Relaxed structures: Ba2CuO3

In Ba2CuO3, one Cu atom in 5 was replaced by Nb, Hf or Ta. All runs used one cell of 30 atoms, in which the atoms and the lattice relaxed.

Ba2CuO3 (Immm), relaxed in HSE12s:
{"group": "Immm", "cell": {"a": 3.761, "b": 4.124, "c": 13.014}, "sites": [["Ba", "4i", 0, 0, 0.3546], ["Cu", "2a", 0, 0, 0], ["O", "2d", 0, 0.5, 0], ["O", "4i", 0, 0, 0.1464]]}

Nb substituting for Cu in Ba2CuO3 (Immm), 1 in 5, relaxed in r2SCAN:
{"group": "C2/m", "cell": {"a": 12.212, "b": 13.079, "c": 8.725, "beta": 130.72}, "sites": [["Ba", "4g", 0, 0.3586, 0], ["Ba", "8j", 0.1067, 0.1464, 0.4156], ["Ba", "8j", 0.1922, 0.3535, 0.7979], ["Cu", "4i", 0.0911, 0.5, 0.3881], ["Cu", "4i", 0.1927, 0, 0.7985], ["Nb", "2a", 0, 0, 0], ["O", "2c", 0, 0, 0.5], ["O", "4g", 0, 0.1507, 0], ["O", "4i", 0.115, 0.5, 0.923], ["O", "4i", 0.183, 0, 0.2739], ["O", "8j", 0.098, 0.354, 0.398], ["O", "8j", 0.1956, 0.1496, 0.7949]]}

Nb substituting for Cu in Ba2CuO3 (Immm), 1 in 5, relaxed in PBEsol:
{"group": "C2/m", "cell": {"a": 12.084, "b": 12.96, "c": 8.633, "beta": 130.77}, "sites": [["Ba", "4g", 0, 0.3589, 0], ["Ba", "8j", 0.1068, 0.1464, 0.4163], ["Ba", "8j", 0.192, 0.3531, 0.7977], ["Cu", "4i", 0.0925, 0.5, 0.3906], ["Cu", "4i", 0.1926, 0, 0.8008], ["Nb", "2a", 0, 0, 0], ["O", "2c", 0, 0, 0.5], ["O", "4g", 0, 0.1511, 0], ["O", "4i", 0.1117, 0.5, 0.9175], ["O", "4i", 0.1845, 0, 0.2763], ["O", "8j", 0.0986, 0.3529, 0.3991], ["O", "8j", 0.1963, 0.1503, 0.7966]]}

Nb substituting for Cu in Ba2CuO3 (Immm), 1 in 5, relaxed in HSE06:
{"group": "C2/m", "cell": {"a": 12.208, "b": 12.939, "c": 8.728, "beta": 129.69}, "sites": [["Ba", "4g", 0, 0.3598, 0], ["Ba", "8j", 0.1073, 0.1476, 0.4133], ["Ba", "8j", 0.1906, 0.3547, 0.7984], ["Cu", "4i", 0.0959, 0.5, 0.3949], ["Cu", "4i", 0.1853, 0, 0.787], ["Nb", "2a", 0, 0, 0], ["O", "2c", 0, 0, 0.5], ["O", "4g", 0, 0.1518, 0], ["O", "4i", 0.1333, 0.5, 0.9536], ["O", "4i", 0.1805, 0, 0.2638], ["O", "8j", 0.096, 0.3536, 0.3943], ["O", "8j", 0.1882, 0.1498, 0.785]]}

Nb substituting for Cu in Ba2CuO3 (Immm), 1 in 5, relaxed in HSE12s:
{"group": "C2/m", "cell": {"a": 12.157, "b": 12.902, "c": 8.693, "beta": 129.53}, "sites": [["Ba", "4g", 0, 0.3598, 0], ["Ba", "8j", 0.1078, 0.1479, 0.4131], ["Ba", "8j", 0.19, 0.3545, 0.7982], ["Cu", "4i", 0.0971, 0.5, 0.3965], ["Cu", "4i", 0.1843, 0, 0.7853], ["Nb", "2a", 0, 0, 0], ["O", "2c", 0, 0, 0.5], ["O", "4g", 0, 0.1518, 0], ["O", "4i", 0.1359, 0.5, 0.9579], ["O", "4i", 0.1809, 0, 0.2621], ["O", "8j", 0.096, 0.3534, 0.3942], ["O", "8j", 0.1872, 0.149, 0.7838]]}

Hf substituting for Cu in Ba2CuO3 (Immm), 1 in 5, relaxed in r2SCAN:
30
Lattice="-7.5043 4.3596 0 5.634 2.1907 -6.6311 -5.634 -2.1907 -6.6311" pbc="T T T"
Ba -1.804 2.25 -11.559
O -0.416 -0.097 -11.462
Ba -5.519 1.877 -11.187
O -2.025 2.361 -9.182
Ba 0.018 0.042 -8.558
Ba -3.507 0.318 -8.558
Ba -3.783 4.292 -8.646
O 1.791 2.038 -8.549
O -5.693 2.237 -8.48
O -9.847 2.174 -8.447
O -5.102 -0.339 -6.62
O -1.624 0.594 -6.62
Hf -12.715 2.046 -6.62
Cu -9.92 2.105 -6.62
Cu 1.841 2.058 -6.62
Cu -5.657 2.379 -6.62
Cu -1.632 2.433 -6.62
O 1.82 3.927 -6.62
O -1.57 4.325 -6.62
O -5.628 4.54 -6.62
O -9.847 2.174 -4.793
O -5.693 2.237 -4.76
Ba 0.018 0.042 -4.681
Ba -3.507 0.318 -4.681
O 1.791 2.038 -4.691
Ba -3.783 4.292 -4.593
O -2.025 2.361 -4.058
Ba -5.519 1.877 -2.053
O -0.416 -0.097 -1.777
Ba -1.804 2.25 -1.681

Hf substituting for Cu in Ba2CuO3 (Immm), 1 in 5, relaxed in PBEsol:
30
Lattice="-7.4403 4.3126 0 5.5899 2.174 -6.5495 -5.5899 -2.174 -6.5495" pbc="T T T"
Ba -1.785 2.232 -11.413
O -0.437 -0.083 -11.31
Ba -5.471 1.855 -11.048
O -2.012 2.339 -9.049
Ba 0.028 0.044 -8.459
Ba -3.467 0.305 -8.459
O 1.779 2.023 -8.461
Ba -3.747 4.248 -8.539
O -9.774 2.138 -8.364
O -5.649 2.207 -8.391
O -5.059 -0.312 -6.538
O -1.596 0.562 -6.538
Hf -12.614 2.023 -6.538
Cu 1.824 2.046 -6.538
Cu -9.834 2.062 -6.538
Cu -5.605 2.342 -6.538
Cu -1.608 2.397 -6.538
O 1.81 3.923 -6.538
O -1.556 4.281 -6.538
O -5.579 4.474 -6.538
O -9.774 2.138 -4.713
O -5.649 2.207 -4.686
Ba 0.028 0.044 -4.617
Ba -3.467 0.305 -4.617
O 1.779 2.023 -4.616
Ba -3.747 4.248 -4.537
O -2.012 2.339 -4.027
Ba -5.471 1.855 -2.029
O -0.437 -0.083 -1.766
Ba -1.785 2.232 -1.664

Hf substituting for Cu in Ba2CuO3 (Immm), 1 in 5, relaxed in HSE06:
30
Lattice="-7.6277 4.4794 0 5.6836 2.1768 -6.5538 -5.6836 -2.1768 -6.5538" pbc="T T T"
O -0.551 -0.092 -11.367
Ba -1.801 2.283 -11.404
Ba -5.564 1.942 -11.061
O -2.141 2.473 -9.067
Ba -3.88 4.355 -8.562
Ba -3.48 0.353 -8.45
O 1.747 2.069 -8.44
O -10.079 2.293 -8.376
O -5.797 2.295 -8.4
Ba -7.538 4.49 -8.435
O -5.036 -0.363 -6.543
O -1.551 0.63 -6.543
Cu 1.851 2.094 -6.543
Hf -12.939 2.161 -6.543
Cu -10.08 2.243 -6.543
Cu -5.766 2.355 -6.543
Cu -1.623 2.496 -6.543
O 1.884 3.923 -6.543
O -1.539 4.424 -6.543
O -5.718 4.748 -6.543
O -10.079 2.293 -4.709
O -5.797 2.295 -4.685
Ba -3.481 0.353 -4.635
O 1.747 2.069 -4.645
Ba -7.538 4.49 -4.65
Ba -3.88 4.355 -4.523
O -2.141 2.473 -4.018
Ba -5.564 1.942 -2.024
O -0.551 -0.092 -1.719
Ba -1.801 2.283 -1.681

Ta substituting for Cu in Ba2CuO3 (Immm), 1 in 5, relaxed in r2SCAN:
{"group": "C2/m", "cell": {"a": 12.221, "b": 13.065, "c": 8.73, "beta": 130.71}, "sites": [["Ba", "4g", 0, 0.3583, 0], ["Ba", "8j", 0.1068, 0.1464, 0.4158], ["Ba", "8j", 0.192, 0.3535, 0.7979], ["Cu", "4i", 0.091, 0.5, 0.3877], ["Cu", "4i", 0.1928, 0, 0.7985], ["O", "2c", 0, 0, 0.5], ["O", "4g", 0, 0.1505, 0], ["O", "4i", 0.1152, 0.5, 0.9238], ["O", "4i", 0.1831, 0, 0.273], ["O", "8j", 0.098, 0.354, 0.3979], ["O", "8j", 0.1957, 0.1495, 0.7947], ["Ta", "2a", 0, 0, 0]]}

Ta substituting for Cu in Ba2CuO3 (Immm), 1 in 5, relaxed in PBEsol:
{"group": "C2/m", "cell": {"a": 12.095, "b": 12.956, "c": 8.64, "beta": 130.78}, "sites": [["Ba", "4g", 0, 0.3586, 0], ["Ba", "8j", 0.1069, 0.1465, 0.4165], ["Ba", "8j", 0.1919, 0.3531, 0.7978], ["Cu", "4i", 0.0922, 0.5, 0.39], ["Cu", "4i", 0.1926, 0, 0.8007], ["O", "2c", 0, 0, 0.5], ["O", "4g", 0, 0.1511, 0], ["O", "4i", 0.112, 0.5, 0.9182], ["O", "4i", 0.1847, 0, 0.2763], ["O", "8j", 0.0986, 0.353, 0.3989], ["O", "8j", 0.1963, 0.1503, 0.7965], ["Ta", "2a", 0, 0, 0]]}

Ta substituting for Cu in Ba2CuO3 (Immm), 1 in 5, relaxed in HSE06:
{"group": "C2/m", "cell": {"a": 12.224, "b": 12.937, "c": 8.738, "beta": 129.74}, "sites": [["Ba", "4g", 0, 0.3597, 0], ["Ba", "8j", 0.1075, 0.1477, 0.4138], ["Ba", "8j", 0.1902, 0.3548, 0.7986], ["Cu", "4i", 0.0963, 0.5, 0.3953], ["Cu", "4i", 0.1852, 0, 0.7867], ["O", "2c", 0, 0, 0.5], ["O", "4g", 0, 0.1518, 0], ["O", "4i", 0.134, 0.5, 0.9553], ["O", "4i", 0.181, 0, 0.2641], ["O", "8j", 0.096, 0.3536, 0.3942], ["O", "8j", 0.1881, 0.15, 0.7846], ["Ta", "2a", 0, 0, 0]]}

Ta substituting for Cu in Ba2CuO3 (Immm), 1 in 5, relaxed in HSE12s:
{"group": "C2/m", "cell": {"a": 12.17, "b": 12.899, "c": 8.702, "beta": 129.55}, "sites": [["Ba", "4g", 0, 0.3597, 0], ["Ba", "8j", 0.108, 0.1479, 0.4137], ["Ba", "8j", 0.1896, 0.3545, 0.7983], ["Cu", "4i", 0.0971, 0.5, 0.3964], ["Cu", "4i", 0.1842, 0, 0.7854], ["O", "2c", 0, 0, 0.5], ["O", "4g", 0, 0.1518, 0], ["O", "4i", 0.1359, 0.5, 0.9584], ["O", "4i", 0.1814, 0, 0.2623], ["O", "8j", 0.096, 0.3534, 0.3941], ["O", "8j", 0.1872, 0.1491, 0.7836], ["Ta", "2a", 0, 0, 0]]}
